Crystal record: CaPtGe (P-62m)

The starting structure is a calculated one from the Open Quantum Materials Database.

Method
Our DFT code relaxed the cell in r2SCAN, with our DFT code's soft PAW datasets, plane waves to 500 eV, Gaussian smearing of 0.1 eV. That geometry also served for the hybrid HSE06 (our DFT code). A copy was also relaxed with PBEsol (our DFT code).

Computing times, on virtual CPUs of a shared AMD EPYC server
Method | k-points | One run
r2SCAN (our DFT code) | 5×5×8 | 59 s on 1 CPU
r2SCAN (VASP) | 5×5×8 | not given
PBEsol (our DFT code) | 5×5×8 | 41 s on 1 CPU
HSE06 (our DFT code) | 5×5×8 | 66 s on 6 CPUs
One run is the wall time to compute the 9-atom cell from scratch, at fixed geometry with those k-points, plus any analysis of its bands, orbitals and charges, which differs between methods.

HSE06 tends to make a metal's bands too wide and its moments too large, so a GGA is often nearer to measurement. The density of states is a broadened average over interpolated bands, and can be 20% or more from the value at the Fermi level itself.

Structure
The crystal is hexagonal (P-62m). Its primitive cell in JSON:
{"lattice_angstrom": [[7.0816, 0.0, 0.0], [-3.5408, 6.1328, 0.0], [0.0, 0.0, 4.0323]], "species": ["Ca", "Ca", "Ca", "Ge", "Ge", "Ge", "Pt", "Pt", "Pt"], "fractional": [[0.4115, 0.0, 0.0], [0.5885, 0.5885, 0.0], [0.0, 0.4115, 0.0], [0.75, 0.0, 0.5], [0.25, 0.25, 0.5], [0.0, 0.75, 0.5], [0.0, 0.0, 0.0], [0.3333, 0.6667, 0.5], [0.6667, 0.3333, 0.5]]}

Properties
Formation energy (eV/atom): r2SCAN gives −0.876, PBEsol gives −0.836
Volume per atom (Å³): r2SCAN gives 19.46, PBEsol gives 19.05
Bulk modulus (GPa): PBEsol gives 98
Density of states at E_F (states/eV per atom): r2SCAN gives 0.38, HSE06 gives 0.31, PBEsol gives 0.43
Shear modulus (GPa): PBEsol gives 37
Debye temperature from elasticity (K): PBEsol gives 255

It has no band gap in r2SCAN. It has none in HSE06 either.

Stability
At 0 K, PBEsol finds no imaginary vibration at the zone centre.